Relaxed structures: Ge4Si9C

In Ge4Si9C, a fraction x of the Ge atoms was replaced by Sn. Every composition used one cell of 14 atoms with 4 of these sites, and the atoms and the lattice relaxed.

Ge4Si9C (Cm), relaxed in HSE06:
{"group": "Cm", "cell": {"a": 16.436, "b": 3.776, "c": 9.268, "beta": 111.92}, "sites": [["C", "2a", 0.2839, 0, 0.3585], ["Ge", "2a", 0.1485, 0, 0.9379], ["Ge", "2a", 0.2211, 0.5, 0.8804], ["Ge", "2a", 0.3622, 0.5, 0.0919], ["Ge", "2a", 0.4201, 0, 0.778], ["Si", "2a", 0.0009, 0, 0.7577], ["Si", "2a", 0.061, 0.5, 0.4558], ["Si", "2a", 0.0823, 0.5, 0.2207], ["Si", "2a", 0.1649, 0, 0.2078], ["Si", "2a", 0.2097, 0.5, 0.6157], ["Si", "2a", 0.2791, 0, 0.5637], ["Si", "2a", 0.3405, 0.5, 0.3355], ["Si", "2a", 0.4355, 0, 0.0454], ["Si", "2a", 0.4903, 0.5, 0.5009]]}

Ge4Si9C (Cm), relaxed in HISS:
{"group": "Cm", "cell": {"a": 16.375, "b": 3.758, "c": 9.227, "beta": 111.95}, "sites": [["C", "2a", 0.2837, 0, 0.3585], ["Ge", "2a", 0.1484, 0, 0.9376], ["Ge", "2a", 0.2208, 0.5, 0.8809], ["Ge", "2a", 0.3617, 0.5, 0.091], ["Ge", "2a", 0.4205, 0, 0.7783], ["Si", "2a", 0.001, 0, 0.7578], ["Si", "2a", 0.0615, 0.5, 0.4563], ["Si", "2a", 0.0819, 0.5, 0.2204], ["Si", "2a", 0.1646, 0, 0.2072], ["Si", "2a", 0.2101, 0.5, 0.6168], ["Si", "2a", 0.2795, 0, 0.5644], ["Si", "2a", 0.3407, 0.5, 0.3349], ["Si", "2a", 0.435, 0, 0.045], ["Si", "2a", 0.4905, 0.5, 0.5009]]}

SnGe3Si9C (Cm), relaxed in PBEsol:
{"group": "Cm", "cell": {"a": 16.563, "b": 3.795, "c": 9.36, "beta": 111.57}, "sites": [["C", "2a", 0.2818, 0, 0.3538], ["Ge", "2a", 0.1539, 0, 0.9389], ["Ge", "2a", 0.2274, 0.5, 0.8814], ["Ge", "2a", 0.3632, 0.5, 0.1026], ["Si", "2a", 0.0112, 0, 0.7528], ["Si", "2a", 0.059, 0.5, 0.4535], ["Si", "2a", 0.0857, 0.5, 0.2245], ["Si", "2a", 0.1649, 0, 0.2044], ["Si", "2a", 0.2059, 0.5, 0.612], ["Si", "2a", 0.2705, 0, 0.5507], ["Si", "2a", 0.3348, 0.5, 0.3381], ["Si", "2a", 0.4388, 0, 0.0647], ["Si", "2a", 0.4864, 0.5, 0.4923], ["Sn", "2a", 0.4165, 0, 0.7803]]}

SnGe3Si9C (Cm), relaxed in HSE06:
{"group": "Cm", "cell": {"a": 16.599, "b": 3.811, "c": 9.379, "beta": 111.62}, "sites": [["C", "2a", 0.2808, 0, 0.3548], ["Ge", "2a", 0.153, 0, 0.9383], ["Ge", "2a", 0.2256, 0.5, 0.882], ["Ge", "2a", 0.3626, 0.5, 0.0992], ["Si", "2a", 0.0101, 0, 0.7531], ["Si", "2a", 0.0599, 0.5, 0.4543], ["Si", "2a", 0.0845, 0.5, 0.2241], ["Si", "2a", 0.164, 0, 0.2041], ["Si", "2a", 0.2064, 0.5, 0.6136], ["Si", "2a", 0.2714, 0, 0.5533], ["Si", "2a", 0.3372, 0.5, 0.3369], ["Si", "2a", 0.4379, 0, 0.0623], ["Si", "2a", 0.4883, 0.5, 0.4944], ["Sn", "2a", 0.4183, 0, 0.7796]]}

Sn2Ge2Si9C (Cm), relaxed in PBEsol:
{"group": "Cm", "cell": {"a": 16.659, "b": 3.827, "c": 9.501, "beta": 111.55}, "sites": [["C", "2a", 0.2837, 0, 0.3513], ["Ge", "2a", 0.1452, 0, 0.9458], ["Ge", "2a", 0.3719, 0.5, 0.1143], ["Si", "2a", 0.007, 0, 0.7535], ["Si", "2a", 0.0557, 0.5, 0.4498], ["Si", "2a", 0.0866, 0.5, 0.2277], ["Si", "2a", 0.1657, 0, 0.2108], ["Si", "2a", 0.2035, 0.5, 0.5938], ["Si", "2a", 0.2707, 0, 0.5441], ["Si", "2a", 0.3375, 0.5, 0.3404], ["Si", "2a", 0.4416, 0, 0.0639], ["Si", "2a", 0.4876, 0.5, 0.4976], ["Sn", "2a", 0.2293, 0.5, 0.8788], ["Sn", "2a", 0.4138, 0, 0.7784]]}

Sn2Ge2Si9C (Cm), relaxed in HSE06:
{"group": "Cm", "cell": {"a": 16.712, "b": 3.836, "c": 9.517, "beta": 111.62}, "sites": [["C", "2a", 0.283, 0, 0.352], ["Ge", "2a", 0.1445, 0, 0.9455], ["Ge", "2a", 0.3709, 0.5, 0.1115], ["Si", "2a", 0.0068, 0, 0.7525], ["Si", "2a", 0.0572, 0.5, 0.4512], ["Si", "2a", 0.0857, 0.5, 0.2274], ["Si", "2a", 0.1649, 0, 0.2106], ["Si", "2a", 0.2044, 0.5, 0.596], ["Si", "2a", 0.2714, 0, 0.5458], ["Si", "2a", 0.3384, 0.5, 0.3394], ["Si", "2a", 0.4411, 0, 0.0629], ["Si", "2a", 0.4886, 0.5, 0.4975], ["Sn", "2a", 0.2279, 0.5, 0.8793], ["Sn", "2a", 0.4152, 0, 0.7783]]}

Sn2Ge2Si9C (Cm), relaxed in HISS:
{"group": "Cm", "cell": {"a": 16.653, "b": 3.83, "c": 9.472, "beta": 111.63}, "sites": [["C", "2a", 0.2822, 0, 0.3523], ["Ge", "2a", 0.1449, 0, 0.9447], ["Ge", "2a", 0.3701, 0.5, 0.1085], ["Si", "2a", 0.0066, 0, 0.7535], ["Si", "2a", 0.0579, 0.5, 0.452], ["Si", "2a", 0.0849, 0.5, 0.2266], ["Si", "2a", 0.1643, 0, 0.2091], ["Si", "2a", 0.2051, 0.5, 0.5986], ["Si", "2a", 0.2719, 0, 0.5476], ["Si", "2a", 0.3398, 0.5, 0.338], ["Si", "2a", 0.4403, 0, 0.0617], ["Si", "2a", 0.4896, 0.5, 0.4988], ["Sn", "2a", 0.2262, 0.5, 0.8805], ["Sn", "2a", 0.4162, 0, 0.7782]]}

Sn3GeSi9C (Cm), relaxed in PBEsol:
{"group": "Cm", "cell": {"a": 16.844, "b": 3.871, "c": 9.619, "beta": 111.43}, "sites": [["C", "2a", 0.2839, 0, 0.3659], ["Ge", "2a", 0.2289, 0.5, 0.8646], ["Si", "2a", 0.0007, 0, 0.7395], ["Si", "2a", 0.0554, 0.5, 0.4512], ["Si", "2a", 0.0909, 0.5, 0.2356], ["Si", "2a", 0.1693, 0, 0.2224], ["Si", "2a", 0.2016, 0.5, 0.6022], ["Si", "2a", 0.2682, 0, 0.5538], ["Si", "2a", 0.3344, 0.5, 0.3487], ["Si", "2a", 0.4517, 0, 0.0591], ["Si", "2a", 0.4851, 0.5, 0.4895], ["Sn", "2a", 0.1499, 0, 0.9394], ["Sn", "2a", 0.3661, 0.5, 0.103], ["Sn", "2a", 0.4139, 0, 0.7751]]}

Sn3GeSi9C (Cm), relaxed in HSE06:
{"group": "Cm", "cell": {"a": 16.9, "b": 3.881, "c": 9.638, "beta": 111.52}, "sites": [["C", "2a", 0.283, 0, 0.3661], ["Ge", "2a", 0.2273, 0.5, 0.8654], ["Si", "2a", 0.0008, 0, 0.7394], ["Si", "2a", 0.0567, 0.5, 0.4522], ["Si", "2a", 0.0896, 0.5, 0.2347], ["Si", "2a", 0.1684, 0, 0.222], ["Si", "2a", 0.2024, 0.5, 0.6041], ["Si", "2a", 0.269, 0, 0.5555], ["Si", "2a", 0.3357, 0.5, 0.3475], ["Si", "2a", 0.4506, 0, 0.0581], ["Si", "2a", 0.4864, 0.5, 0.4906], ["Sn", "2a", 0.1494, 0, 0.9392], ["Sn", "2a", 0.3655, 0.5, 0.1004], ["Sn", "2a", 0.4152, 0, 0.7749]]}

Sn4Si9C (Cm), relaxed in PBEsol:
{"group": "Cm", "cell": {"a": 16.861, "b": 3.889, "c": 9.779, "beta": 111.11}, "sites": [["C", "2a", 0.2854, 0, 0.3631], ["Si", "2a", 0.0521, 0.5, 0.4472], ["Si", "2a", 0.091, 0.5, 0.2378], ["Si", "2a", 0.1699, 0, 0.2283], ["Si", "2a", 0.199, 0.5, 0.5845], ["Si", "2a", 0.2682, 0, 0.5465], ["Si", "2a", 0.336, 0.5, 0.3509], ["Si", "2a", 0.4542, 0, 0.0579], ["Si", "2a", 0.4854, 0.5, 0.4941], ["Si", "2a", 0.4978, 0.5, 0.7397], ["Sn", "2a", 0.1422, 0, 0.9472], ["Sn", "2a", 0.2329, 0.5, 0.8627], ["Sn", "2a", 0.375, 0.5, 0.1164], ["Sn", "2a", 0.4109, 0, 0.7737]]}

Sn4Si9C (Cm), relaxed in HSE06:
{"group": "Cm", "cell": {"a": 16.977, "b": 3.903, "c": 9.791, "beta": 111.42}, "sites": [["C", "2a", 0.2844, 0, 0.3637], ["Si", "2a", 0.0542, 0.5, 0.4488], ["Si", "2a", 0.0897, 0.5, 0.2366], ["Si", "2a", 0.1687, 0, 0.2276], ["Si", "2a", 0.2005, 0.5, 0.5879], ["Si", "2a", 0.2691, 0, 0.5489], ["Si", "2a", 0.3376, 0.5, 0.3493], ["Si", "2a", 0.4527, 0, 0.0572], ["Si", "2a", 0.4871, 0.5, 0.4948], ["Si", "2a", 0.4979, 0.5, 0.7393], ["Sn", "2a", 0.1418, 0, 0.947], ["Sn", "2a", 0.2297, 0.5, 0.8638], ["Sn", "2a", 0.3736, 0.5, 0.1119], ["Sn", "2a", 0.413, 0, 0.7733]]}

Sn4Si9C (Cm), relaxed in HISS:
{"group": "Cm", "cell": {"a": 16.934, "b": 3.889, "c": 9.748, "beta": 111.48}, "sites": [["C", "2a", 0.2841, 0, 0.3637], ["Si", "2a", 0.055, 0.5, 0.4496], ["Si", "2a", 0.0892, 0.5, 0.2359], ["Si", "2a", 0.1684, 0, 0.227], ["Si", "2a", 0.2012, 0.5, 0.5895], ["Si", "2a", 0.2696, 0, 0.5499], ["Si", "2a", 0.338, 0.5, 0.3485], ["Si", "2a", 0.4519, 0, 0.0569], ["Si", "2a", 0.4876, 0.5, 0.495], ["Si", "2a", 0.498, 0.5, 0.7394], ["Sn", "2a", 0.1416, 0, 0.9466], ["Sn", "2a", 0.2288, 0.5, 0.8644], ["Sn", "2a", 0.3729, 0.5, 0.1103], ["Sn", "2a", 0.4136, 0, 0.7735]]}
